Zr2PdPtGe2 (Pmc21)

This crystal was derived from NbPtGe (Pnma) by replacing 50% of the Pt by Pd in an ordered pattern, then replacing Nb by Zr.

PBEsol: plane-wave DFT (our DFT code), gave the structure
MACE-MPA-0: machine-learned potential, relaxed for itself
r2SCAN: meta-GGA DFT (VASP), at the PBEsol geometry

Computing times, on virtual CPUs of a shared AMD EPYC server
Method | k-points | One run
PBEsol (our DFT code) | 5×8×4 | 1.7 min on 1 CPU
r2SCAN (VASP) | 5×8×4 | not given
HSE06 (our DFT code) | 3×5×3 | 85 s on 2 CPUs
MACE-MPA-0 | n/a | under 1 s on 1 CPU
One run is the wall time to compute the 12-atom cell from scratch, at fixed geometry with those k-points, plus any analysis of its bands, orbitals and charges, which differs between methods.

The density of states is a broadened average over interpolated bands, and can be 20% or more from the value at the Fermi level itself.

The crystal is orthorhombic (Pmc21). Its primitive cell in POSCAR format:
Zr2PdPtGe2
1.0
6.6342 0 0
0 3.9494 0
0 0 7.6714
Ge Zr Pd Pt
4 4 2 2
Direct
0.7532 0.25 0.376
0.2458 0.75 0.6213
0.7458 0.75 0.8787
0.2532 0.25 0.124
0.5296 0.25 0.6834
0.4715 0.75 0.3163
0.9715 0.75 0.1837
0.0296 0.25 0.8166
0.6428 0.25 0.0612
0.1428 0.25 0.4388
0.357 0.75 0.9379
0.857 0.75 0.5621

Property | Method and value
Formation energy (eV/atom) | PBEsol gives −1.030, MACE-MPA-0 gives −0.959
Volume per atom (Å³) | PBEsol gives 16.75, MACE-MPA-0 gives 17.36
Bulk modulus (GPa) | MACE-MPA-0 gives 162
Density of states within 0.4 eV of E_F (states/eV per atom) | PBEsol gives 0.30, r2SCAN gives 0.24

It has no band gap in PBEsol.

At 0 K, MACE-MPA-0 finds no imaginary vibration in a supercell of 48 atoms.